Relaxed structures: CdHgZn3S5

The amount of Ga in CdHgZn3S5 was varied, by putting it in place of one Zn atom (site 1 of 3) in cells of 30 and 20 atoms. In each cell the atoms and the lattice relaxed.

Ga substituting for Zn (site 1 of 3) in CdHgZn3S5 (R3m), 11.1% Ga, relaxed in r2SCAN (VASP):
30
Lattice="-5.9287 -3.424 0.0005 0.0009 6.8464 0.0005 1.9782 -1.1421 -16.4644" pbc="T T T"
Zn -1.974 -1.143 -16.214
Ga -3.953 2.282 -16.212
Zn 0.004 2.281 -16.214
S -1.976 -1.141 -13.878
S -3.954 2.283 -13.872
S 0 2.282 -13.878
Zn -3.952 -2.245 -13.127
Zn -1.947 1.124 -13.131
Zn -0.032 4.545 -13.127
S -3.942 -2.292 -10.819
S -1.968 1.136 -10.821
S 0.014 4.56 -10.819
Zn -3.937 -0.012 -10.083
Zn 0.011 -0.006 -10.082
Zn -1.958 3.415 -10.083
S -3.952 -0.001 -7.779
S -0.001 0 -7.778
S -1.974 3.423 -7.779
Cd -1.976 -1.142 -6.729
Cd -3.951 2.281 -6.732
Cd 0.001 2.283 -6.729
S -1.989 -1.143 -4.206
S -3.951 2.281 -4.209
S -0.005 2.294 -4.206
Hg -3.968 -2.286 -3.116
Hg -1.972 1.139 -3.12
Hg -0.004 4.58 -3.116
S -3.979 -2.296 -0.479
S -1.955 1.129 -0.481
S -0.001 4.594 -0.479

Ga substituting for Zn (site 1 of 3) in CdHgZn3S5 (R3m), 11.1% Ga, relaxed in PBEsol (VASP):
30
Lattice="-5.8977 -3.4048 0 -0.0002 6.8099 0 1.9658 -1.1349 -16.299" pbc="T T T"
Zn -1.965 -1.135 -16.069
Ga -3.931 2.27 -16.067
Zn 0.001 2.269 -16.069
S -1.966 -1.135 -13.742
S -3.931 2.27 -13.728
S 0 2.27 -13.742
Zn -3.932 -2.236 -13.004
Zn -1.936 1.118 -13.003
Zn -0.029 4.524 -13.004
S -3.93 -2.274 -10.701
S -1.967 1.136 -10.701
S 0.004 4.541 -10.701
Zn -3.93 -0.004 -9.981
Zn 0 0 -9.98
Zn -1.961 3.405 -9.981
S -3.934 0.001 -7.684
S -0.003 0.002 -7.682
S -1.968 3.407 -7.684
Cd -1.969 -1.134 -6.657
Cd -3.934 2.272 -6.659
Cd -0.003 2.272 -6.657
S -1.975 -1.14 -4.153
S -3.924 2.265 -4.155
S -0.001 2.281 -4.153
Hg -3.945 -2.277 -3.087
Hg -1.955 1.129 -3.087
Hg 0 4.555 -3.087
S -3.942 -2.277 -0.498
S -1.955 1.128 -0.498
S 0 4.552 -0.498

Ga substituting for Zn (site 1 of 3) in CdHgZn3S5 (R3m), 16.7% Ga, spin-polarized, relaxed in r2SCAN (VASP):
20
Lattice="-3.9802 0 0 -1.9901 -3.447 0 -1.9901 -1.149 32.5661" pbc="T T T"
Ga -5.97 -3.447 0.167
S -5.97 -3.447 2.574
Zn -1.99 -1.149 3.303
S -1.99 -1.149 5.616
Zn -3.98 -2.298 6.338
S -3.98 -2.298 8.644
Cd -5.97 -3.447 9.664
S -5.97 -3.447 12.176
Hg -1.99 -1.149 13.268
S -1.99 -1.149 15.801
Zn -3.98 -2.298 16.495
S -3.98 -2.298 18.829
Zn -5.97 -3.447 19.533
S -5.97 -3.447 21.863
Zn -1.99 -1.149 22.556
S -1.99 -1.149 24.879
Cd -3.98 -2.298 25.873
S -3.98 -2.298 28.406
Hg -5.97 -3.447 29.457
S -5.97 -3.447 32.077

Ga substituting for Zn (site 1 of 3) in CdHgZn3S5 (R3m), 16.7% Ga, spin-polarized, relaxed in PBEsol (VASP):
20
Lattice="-3.956 0 0 -1.978 -3.426 0 -1.978 -1.142 32.3342" pbc="T T T"
Ga -5.934 -3.426 0.175
S -5.934 -3.426 2.571
Zn -1.978 -1.142 3.289
S -1.978 -1.142 5.594
Zn -3.956 -2.284 6.303
S -3.956 -2.284 8.6
Cd -5.934 -3.426 9.604
S -5.934 -3.426 12.096
Hg -1.978 -1.142 13.165
S -1.978 -1.142 15.678
Zn -3.956 -2.284 16.364
S -3.956 -2.284 18.689
Zn -5.934 -3.426 19.383
S -5.934 -3.426 21.705
Zn -1.978 -1.142 22.388
S -1.978 -1.142 24.704
Cd -3.956 -2.284 25.686
S -3.956 -2.284 28.202
Hg -5.934 -3.426 29.236
S -5.934 -3.426 31.826
